Relaxed structures: AlN

The crystal structure of AlN at 10 GPa was changed from wurtzite to P63/mmc or rocksalt. The composition was held, and the atoms and the lattice relaxed at 10 GPa within each structure's symmetry.

AlN (P63/mmc), at 10 GPa, relaxed in PBEsol (GPAW):
{"group": "P6_3/mmc", "cell": {"a": 3.269, "c": 4.075}, "sites": [["Al", "2d", "1/3", "2/3", 0.75], ["N", "2c", "1/3", "2/3", 0.25]]}

AlN (Fm-3m), at 10 GPa, relaxed in PBEsol (GPAW):
{"group": "Fm-3m", "cell": {"a": 4.008}, "sites": [["Al", "4b", 0, 0, 0.5], ["N", "4a", 0, 0, 0]]}
